Relaxed structures: KBa2Nb3O9

The amount of W in KBa2Nb3O9 was varied, by putting it in place of one Nb atom (site 2 of 2) in cells of 45 and 30 atoms. In each cell the atoms and the lattice relaxed.

KBa2Nb3O9 (P-3m1), relaxed in PBEsol (Quantum ESPRESSO):
{"group": "P-3m1", "cell": {"a": 5.724, "c": 7.016}, "sites": [["Ba", "2d", "1/3", "2/3", 0.6711], ["K", "1a", 0, 0, 0], ["Nb", "1b", 0, 0, 0.5], ["Nb", "2d", "1/3", "2/3", 0.164], ["O", "3e", 0, 0.5, 0], ["O", "6i", 0.1678, 0.3356, 0.3356]]}

W substituting for Nb (site 2 of 2) in KBa2Nb3O9 (P-3m1), 11.1% W, relaxed in PBEsol (Quantum ESPRESSO):
{"group": "R3", "cell": {"a": 9.901, "c": 21.01}, "sites": [["Ba", "3a", 0, 0, 0.2244], ["Ba", "3a", 0, 0, 0.5574], ["Ba", "3a", 0, 0, 0.8916], ["Ba", "9b", 0.0009, 0.6675, 0.1104], ["K", "9b", 0, 0.334, 0.6672], ["Nb", "3a", 0, 0, 0.0553], ["Nb", "3a", 0, 0, 0.3887], ["Nb", "9b", 0.0002, 0.3323, 0.8338], ["Nb", "9b", 0.0014, 0.6669, 0.2795], ["O", "9b", 0.0002, 0.1633, 0.7782], ["O", "9b", 0.0005, 0.1663, 0.4457], ["O", "9b", 0.0005, 0.5028, 0.5555], ["O", "9b", 0.0009, 0.8336, 0.3341], ["O", "9b", 0.1641, 0.1639, 0.6682], ["O", "9b", 0.1657, 0.8323, 0.5555], ["O", "9b", 0.1661, 0.0007, 0.1124], ["O", "9b", 0.1665, 0.3338, 0.2221], ["O", "9b", 0.1666, 0.6674, 0.6674], ["W", "3a", 0, 0, 0.7222]]}

W substituting for Nb (site 2 of 2) in KBa2Nb3O9 (P-3m1), 16.7% W, relaxed in PBEsol (Quantum ESPRESSO):
30
Lattice="5.7113 0 0 -2.8557 4.9461 0 0 0 13.9987" pbc="T T T"
K 0 0 0.006
O -1.427 2.473 0.005
O 1.427 2.473 0.005
O 0 4.946 0.005
Nb 0 3.297 1.157
Ba 2.856 1.649 2.299
O 0 1.658 2.368
O -1.42 4.117 2.368
O 1.42 4.117 2.368
Nb 0 0 3.524
O 1.453 0.839 4.683
O 4.259 0.839 4.683
Ba 0 3.297 4.691
O 2.856 3.269 4.683
W 2.856 1.649 5.848
K 0 0 7.003
O 2.856 0.021 6.973
O 1.446 2.462 6.973
O 4.265 2.462 6.973
Nb 0 3.297 8.125
Ba 2.856 1.649 9.299
O 0 1.66 9.329
O -1.418 4.116 9.329
O 1.418 4.116 9.329
Nb 0 0 10.487
O 1.437 0.829 11.643
O 4.275 0.829 11.643
O 2.856 3.287 11.643
Ba 0 3.297 11.693
Nb 2.856 1.649 12.849
